Relaxed structures: GaBi

The amount of Se in GaBi was varied, by putting it in place of one Bi atom in cells of 32, 16 and 8 atoms. In each cell the atoms and the lattice relaxed.

Se substituting for Bi in GaBi (F-43m), 6.25% Se, relaxed in PBE (VASP):
{"group": "I-43m", "cell": {"a": 12.863}, "sites": [["Bi", "6b", 0, 0, 0.5], ["Bi", "24g", 0.0017, 0.2482, 0.2482], ["Ga", "8c", 0.1204, 0.1204, 0.8796], ["Ga", "24g", 0.1245, 0.3739, 0.6261], ["Se", "2a", 0, 0, 0]]}

Se substituting for Bi in GaBi (F-43m), 12.5% Se, relaxed in PBE (VASP):
{"group": "F-43m", "cell": {"a": 12.84}, "sites": [["Bi", "4b", 0, 0, 0.5], ["Bi", "24g", 0.0024, 0.25, 0.25], ["Ga", "16e", 0.1227, 0.1227, 0.8773], ["Ga", "16e", 0.1246, 0.1246, 0.3754], ["Se", "4a", 0, 0, 0]]}

Se substituting for Bi in GaBi (F-43m), 25% Se, relaxed in PBE (VASP):
{"group": "P-43m", "cell": {"a": 6.379}, "sites": [["Bi", "3c", 0, 0.5, 0.5], ["Ga", "4e", 0.2434, 0.2434, 0.2434], ["Se", "1a", 0, 0, 0]]}
